Monoclinic Ba2ZnHg3Al2Ge2 from first principles

Ba2ZnHg3Al2Ge2 was derived from BaZn2AlGe (Imm2) by replacing 75% of the Zn by Hg in an ordered pattern.

VASP relaxed the cell in r2SCAN, with PBE PAW potentials (Al, Zn, Ge_d, Ba_sv_GW, Hg), a 520 eV cutoff, Gaussian smearing of 0.1 eV. A copy was also relaxed with PBEsol (VASP) and the machine-learned potential PET-OMat-S.

Computing times, on virtual CPUs of a shared Intel Xeon server
Method | k-points | One run
r2SCAN (VASP) | 6×6×6 | 5.9 min on 16 CPUs
PBEsol (VASP) | 6×6×6 | 3.4 min on 8 CPUs
PET-OMat-S | n/a | under 1 s on 1 CPU
One run is the wall time to compute the 10-atom cell from scratch, at fixed geometry with those k-points, plus any analysis of its bands, orbitals and charges, which differs between methods.

The density of states is a broadened average over interpolated bands, and can be 20% or more from the value at the Fermi level itself.

Property | r2SCAN | PBEsol | PET-OMat-S
Formation energy (eV/atom) | −0.377 | −0.397 | −0.335
Volume per atom (Å³) | 24.43 | 23.60 | 25.32
Bulk modulus (GPa) | n/a | n/a | 42
Density of states within 0.4 eV of E_F (states/eV per atom) | 0.31 | 0.33 | n/a

It has no band gap in r2SCAN.

At 0 K, PET-OMat-S finds no imaginary vibration in a supercell of 80 atoms. Its r2SCAN energy of mixing from BaZn2AlGe and BaHg2AlGe in the Imm2 structure is −18 meV/atom.

The crystal is monoclinic (C2). Its primitive cell in JSON:
{"lattice_angstrom": [[4.4995, 4.6286, 0.0], [4.5043, -4.6333, 0.0], [-2.2498, -2.3143, -5.8593]], "species": ["Al", "Al", "Hg", "Hg", "Hg", "Zn", "Ge", "Ge", "Ba", "Ba"], "fractional": [[0.9992, 0.75, 0.4985], [0.5009, 0.25, 0.5017], [0.0998, 0.4776, 0.2365], [0.6367, 0.0224, 0.2365], [0.4984, 0.75, 0.4969], [0.013, 0.25, 0.526], [0.3735, 0.0114, 0.76], [0.8866, 0.4886, 0.76], [0.0003, 0.9912, 0.9926], [0.4923, 0.5088, 0.9926]]}